Relaxed structures: CdHgZn2Te4

In CdHgZn2Te4, one Te atom in 16 (next to 2 Cd, 1 Hg and 1 Zn) was replaced by I or Bi. All runs used one cell of 32 atoms, in which the atoms and the lattice relaxed.

CdHgZn2Te4 (Pm), relaxed in r2SCAN:
{"group": "Pm", "cell": {"a": 7.395, "b": 4.463, "c": 7.725, "beta": 90.0}, "sites": [["Cd", "1b", 0.5046, 0.5, 0.167], ["Hg", "1a", 0.5091, 0, 0.6669], ["Te", "1a", 0.3568, 0, 0.3329], ["Te", "1a", 0.8896, 0, 0.6665], ["Te", "1b", 0.3566, 0.5, 0.8337], ["Te", "1b", 0.8869, 0.5, 0.1667], ["Zn", "1a", 0.9984, 0, 0.3325], ["Zn", "1b", 0.9981, 0.5, 0.8338]]}

I substituting for Te (next to 2 Cd, 1 Hg and 1 Zn) in CdHgZn2Te4 (Pm), 1 in 16, relaxed in r2SCAN:
32
Lattice="-7.4743 0 7.7316 7.4639 0 7.7216 -7.4691 8.9829 0.005" pbc="T T T"
Te -2.67 2.217 1.306
Te 0.703 0 2.568
Hg -3.865 4.444 2.583
Te -2.677 0 5.227
Zn -0.019 0 5.169
I 4.863 0 5.151
Zn -7.447 4.486 5.155
Te -2.641 4.494 5.155
Zn 0.022 4.497 5.15
Te 0.847 2.238 6.416
Te -6.586 2.264 6.45
Te -6.622 6.745 6.421
Cd -3.721 2.279 6.503
Cd 3.656 2.364 6.505
Cd -3.813 6.619 6.51
Cd -11.19 6.704 6.508
Zn -7.495 2.251 8.999
Zn 0.028 2.255 8.994
Zn -7.441 6.728 8.999
Zn -0.025 6.732 8.994
Te -2.675 6.765 9.033
Te -2.62 2.308 9.08
Te -10.089 6.675 9.085
Hg -3.996 0 9.859
Te 0.803 0 10.288
Te -6.686 4.485 10.293
Hg -3.87 4.539 10.31
Te 0.783 4.498 10.288
Hg 3.64 0 10.356
Zn 0.247 0 12.899
Te -2.647 4.488 12.882
Te -6.591 6.719 14.176

I substituting for Te (next to 2 Cd, 1 Hg and 1 Zn) in CdHgZn2Te4 (Pm), 1 in 16, relaxed in PBEsol:
32
Lattice="-7.3857 0 7.6702 7.3777 0 7.6625 -7.3817 8.8946 0.0039" pbc="T T T"
Te -2.636 2.193 1.286
Te 0.723 0 2.552
Hg -3.805 4.393 2.566
Zn -0.011 0 5.126
I 4.792 0 5.101
Zn -7.354 4.444 5.115
Te -2.618 4.448 5.114
Zn 0.028 4.451 5.111
Te -2.65 0 5.176
Te -6.521 2.243 6.4
Cd -3.693 2.25 6.441
Te 0.825 2.216 6.371
Cd 3.606 2.334 6.449
Cd -11.075 6.645 6.445
Te -6.557 6.678 6.374
Cd -3.776 6.561 6.453
Zn -7.387 2.23 8.932
Zn 0.033 2.23 8.929
Zn -7.348 6.664 8.932
Zn -0.005 6.664 8.928
Te -2.601 2.289 8.995
Te -9.982 6.606 8.998
Te -2.64 6.702 8.953
Hg -3.906 0 9.843
Te 0.794 0 10.208
Te -6.6 4.444 10.215
Hg -3.809 4.501 10.232
Te 0.782 4.45 10.211
Hg 3.602 0 10.27
Zn 0.226 0 12.798
Te -2.622 4.447 12.781
Te -6.525 6.651 14.066

Bi substituting for Te (next to 2 Cd, 1 Hg and 1 Zn) in CdHgZn2Te4 (Pm), 1 in 16, relaxed in r2SCAN:
32
Lattice="-7.4504 0 7.7241 7.452 0 7.7256 -7.4512 8.8743 -0.0008" pbc="T T T"
Te -2.648 2.27 1.268
Te 0.809 0 2.531
Hg -3.795 4.498 2.563
Te -2.679 0 5.116
Zn -0.031 0 5.086
Zn -7.443 4.41 5.13
Te -2.653 4.489 5.14
Zn 0.008 4.464 5.131
Bi 4.923 0 5.347
Te -6.545 2.235 6.425
Cd -3.717 2.245 6.441
Te 0.769 2.224 6.418
Cd -11.168 6.629 6.441
Te -6.682 6.65 6.418
Cd 3.571 2.221 6.464
Cd -3.88 6.653 6.464
Te -2.671 2.143 9.023
Zn -7.434 2.226 8.975
Zn -0.025 2.22 9.002
Te -2.648 6.604 8.993
Zn 0.017 6.649 8.975
Te -10.122 6.731 9.022
Zn -7.476 6.654 9.001
Te 0.881 0 10.247
Hg 3.705 0 10.232
Te -6.619 4.44 10.283
Hg -3.794 4.376 10.288
Te 0.832 4.435 10.284
Hg -3.812 0 10.633
Zn 0.135 0 12.828
Te -2.652 4.385 12.865
Te -6.544 6.639 14.15

Bi substituting for Te (next to 2 Cd, 1 Hg and 1 Zn) in CdHgZn2Te4 (Pm), 1 in 16, relaxed in PBEsol:
32
Lattice="-7.3812 0 7.6355 7.3817 0 7.6358 -7.3814 8.816 -0.0002" pbc="T T T"
Te -2.633 2.249 1.232
Te 0.79 0 2.504
Hg -3.748 4.449 2.535
Zn -0.031 0 5.041
Te -2.661 0 5.069
Zn -7.371 4.383 5.072
Te -2.63 4.442 5.091
Zn 0.01 4.433 5.072
Bi 4.88 0 5.28
Te 0.756 2.21 6.346
Te -6.626 6.606 6.346
Te -6.483 2.22 6.351
Cd -3.685 2.226 6.383
Cd 3.531 2.209 6.353
Cd -11.066 6.59 6.383
Cd -3.85 6.607 6.353
Te -2.648 2.128 8.943
Zn -7.369 2.214 8.871
Zn -0.017 2.206 8.907
Zn -7.399 6.61 8.907
Te -2.632 6.567 8.868
Zn 0.012 6.602 8.871
Te -10.029 6.688 8.942
Te 0.881 0 10.128
Hg 3.684 0 10.115
Te -6.553 4.408 10.164
Hg -3.748 4.367 10.17
Te 0.829 4.408 10.164
Hg -3.798 0 10.483
Zn 0.148 0 12.684
Te -2.63 4.374 12.726
Te -6.483 6.596 13.986
